Relaxed structures: SrSnO3

A uniaxial stress strained SrSnO3 along [010]. Positive strain is tensile. The atoms and the rest of the lattice relaxed, so that the only stress is the imposed one.

SrSnO3 (Pnma), -1% uniaxial strain along [010], relaxed in PBE (Quantum ESPRESSO):
{"group": "Pnma", "cell": {"a": 5.827, "b": 8.099, "c": 5.795}, "sites": [["O", "4c", 0.0201, 0.75, 0.5775], ["O", "8d", 0.2154, 0.5404, 0.2145], ["Sn", "4b", 0, 0, 0.5], ["Sr", "4c", 0.0333, 0.25, 0.9927]]}

SrSnO3 (Pnma), +1% uniaxial strain along [010], relaxed in PBE (Quantum ESPRESSO):
{"group": "Pnma", "cell": {"a": 5.799, "b": 8.262, "c": 5.759}, "sites": [["O", "4c", 0.0184, 0.75, 0.5725], ["O", "8d", 0.2117, 0.5388, 0.2108], ["Sn", "4b", 0, 0, 0.5], ["Sr", "4c", 0.0335, 0.25, 0.9927]]}

SrSnO3 (Pnma), +2% uniaxial strain along [010], relaxed in PBE (Quantum ESPRESSO):
{"group": "Pnma", "cell": {"a": 5.785, "b": 8.344, "c": 5.74}, "sites": [["O", "4c", 0.0177, 0.75, 0.57], ["O", "8d", 0.2098, 0.5379, 0.2088], ["Sn", "4b", 0, 0, 0.5], ["Sr", "4c", 0.0334, 0.25, 0.9927]]}

SrSnO3 (Pnma), +2% uniaxial strain along [010], other dimensions held, relaxed in PBE (Quantum ESPRESSO):
{"group": "Pnma", "cell": {"a": 5.813, "b": 8.344, "c": 5.777}, "sites": [["O", "4c", 0.0185, 0.75, 0.5711], ["O", "8d", 0.2112, 0.5383, 0.2103], ["Sn", "4b", 0, 0, 0.5], ["Sr", "4c", 0.0333, 0.25, 0.9927]]}
